Tetragonal ZnNi2Si2 from first principles

ZnNi2Si2 was built from MgNi2Si2 (I4/mmm) by replacing Mg by Zn.

Our DFT code relaxed the cell in r2SCAN, with our DFT code's soft PAW datasets, plane waves to 500 eV, Gaussian smearing of 0.1 eV. A copy was also relaxed with PBEsol (our DFT code).

Computing times, on virtual CPUs of a shared AMD EPYC server
Method | k-points | One run
r2SCAN (our DFT code) | 10×10×10 | 34 s on 1 CPU
PBEsol (our DFT code) | 10×10×10 | 22 s on 1 CPU
SCAN (VASP) | 10×10×10 | not given
TM (VASP) | 10×10×10 | not given
HSE06 (our DFT code) | 8×8×8 | 27 s on 4 CPUs
HISS (our DFT code) | 8×8×8 | 29 s on 4 CPUs
PBEsol+DMFT (w2dynamics) | 14×14×14 | not given
One run is the wall time to compute the 5-atom cell from scratch, at fixed geometry with those k-points, plus any analysis of its bands, orbitals and charges, which differs between methods. DMFT's k-points and times are for primitive cells, which can have fewer atoms, and one run covers its bands and all the iterations of its loop.

A machine-learned potential finds that this structure, once disturbed, distorts and gains at least 75 meV per atom. The properties listed below are for a state with no moment on Ni. The plasma energy is the unscreened one, from the bands' slopes on the Fermi surface, which was sampled on a fine grid of its own, and not on the k-mesh. It is not the plasmon's energy, which is shifted by transitions between bands. Among metals that have been measured, Drude fits to optical data mostly come within 10% of such values for simple and noble metals. They are up to about 40% lower for transition metals and their compounds, and lower still for strongly correlated ones. The mean over directions is a root mean square. The product ρλ of resistivity and mean free path follows from the Fermi surface alone, which was sampled on a fine grid of its own, and not on the k-mesh. It assumes one mean free path λ for all electrons, and gives neither ρ nor λ by itself. The smaller it is, the less resistivity a thin film's or wire's surfaces add. As a guide to real films it is rough: among metals that have been measured, fits to resistivity against thickness match it for some, and are larger for most, at times tenfold. The mean over directions is a harmonic one.

The crystal is tetragonal (I4/mmm). Its primitive cell in POSCAR format:
ZnNi2Si2
1.0
0 -3.6643 0
-3.6643 0 0
1.8321 -1.8321 -4.9656
Zn Si Ni
1 2 2
Direct
0 0 0
0.3856 0.6144 0.2289
0.6144 0.3856 0.7711
0.75 0.75 0.5
0.25 0.25 0.5

At 0 K, PBEsol finds it unstable against strain.

Property | r2SCAN | PBEsol
Formation energy (eV/atom) | −0.095 | −0.172
Volume per atom (Å³) | 13.33 | 13.19
Drude plasma energy (mean over directions), in eV | 5.89 | 6.00
Resistivity times mean free path, ρλ (mean over directions), in 10⁻¹⁶ Ω m² | 9.39 | 9.22

It has no band gap in r2SCAN, and the states at the Fermi level are mainly Ni d and Si p. It has none in HSE06 or HISS either. Dynamical mean-field theory (PBEsol+DMFT in w2dynamics; U = 8.5 eV and J = 0.93 eV on Ni d) describes the paramagnet at 600 K. Such results depend on U and J. The paramagnet is a Fermi liquid. It has a mass enhancement of 1.1 and no large unscreened d moment.